Relaxed structures: BiSbSeTe2

One point defect at a time was put into a sheet of BiSbSeTe2: Se vacancy (next to 1 Bi and 2 Sb); Sb vacancy (next to 6 Te); Sb-on-Bi antisite (next to 3 Se and 3 Te). The perfect cell has 20 atoms. Its lattice was held, and the atoms relaxed.

A sheet of BiSbSeTe2, relaxed in PBE (VASP):
20
Lattice="4.2904 7.4412 0 -8.5807 0 0 0 0 20.3855" pbc="T T F"
Te -6.436 1.315 6.53
Te -2.145 1.315 6.53
Te -4.29 4.88 6.487
Te 0 4.88 6.487
Bi -2.145 6.197 8.232
Bi 2.145 6.197 8.232
Sb -4.29 2.482 8.302
Sb 0 2.482 8.302
Te -4.29 0.014 10.336
Te 0 0.014 10.336
Te -6.436 3.711 10.327
Te -2.145 3.711 10.327
Bi -6.436 1.254 12.419
Bi -2.145 1.254 12.419
Sb -4.29 4.941 12.385
Sb 0 4.941 12.385
Se -2.145 6.102 13.832
Se 2.145 6.102 13.832
Se -4.29 2.589 13.883
Se 0 2.589 13.883

A neutral Se vacancy (next to 1 Bi and 2 Sb) in a sheet of BiSbSeTe2, 20-atom cell, relaxed in PBE (VASP):
19
Lattice="4.2904 7.4412 0 -8.5807 0 0 0 0 20.3855" pbc="T T F"
Te -2.145 1.301 6.546
Te -4.333 4.912 6.498
Te 0.043 4.912 6.498
Te -6.436 1.31 6.565
Bi -2.145 6.154 8.222
Sb -4.306 2.486 8.276
Sb 0.016 2.486 8.276
Bi 2.145 6.227 8.285
Te -4.307 0.032 10.344
Te 0.017 0.032 10.344
Te -6.436 3.713 10.337
Te -2.145 3.715 10.42
Sb -4.242 4.946 12.346
Sb -0.049 4.946 12.346
Bi -2.145 1.142 12.42
Bi -6.436 1.3 12.45
Se -4.246 2.594 13.839
Se -0.044 2.594 13.839
Se -2.145 6.069 13.787

A neutral Sb vacancy (next to 6 Te) in a sheet of BiSbSeTe2, 20-atom cell, relaxed in PBE (VASP):
19
Lattice="4.2904 7.4412 0 -8.5807 0 0 0 0 20.3855" pbc="T T F"
Te -6.43 1.435 6.463
Te -2.15 1.435 6.463
Te -4.29 5.022 6.481
Te 0 2.838 7.81
Bi -2.129 6.357 8.235
Bi 2.129 6.357 8.235
Sb -4.29 2.668 8.298
Te 0 0.053 10.108
Te -2.135 3.772 10.215
Te 2.135 3.772 10.215
Te -4.29 0.109 10.302
Sb -4.29 5.064 12.085
Sb 0 5.119 12.349
Bi -6.421 1.389 12.425
Bi -2.159 1.389 12.425
Se -2.106 6.188 13.706
Se 2.106 6.188 13.706
Se -4.29 2.677 13.784
Se 0 2.654 13.857

A neutral Sb-on-Bi antisite (next to 3 Se and 3 Te) in a sheet of BiSbSeTe2, 20-atom cell, relaxed in PBE (VASP):
20
Lattice="4.2904 7.4412 0 -8.5807 0 0 0 0 20.3855" pbc="T T F"
Te -6.436 1.312 6.528
Te -2.145 1.302 6.542
Te -4.302 4.885 6.504
Te 0.012 4.885 6.504
Bi -2.145 6.189 8.234
Sb -4.279 2.49 8.279
Sb -0.011 2.49 8.279
Bi 2.145 6.194 8.333
Te -6.436 3.697 10.348
Te -2.145 3.709 10.327
Te -8.568 0.015 10.36
Te -4.303 0.015 10.36
Bi -2.145 1.24 12.41
Sb -6.436 1.253 12.449
Sb -4.314 4.96 12.351
Sb 0.023 4.96 12.351
Se -4.374 2.532 13.847
Se 0.083 2.532 13.847
Se 2.145 6.102 13.819
Se -2.145 6.208 13.795
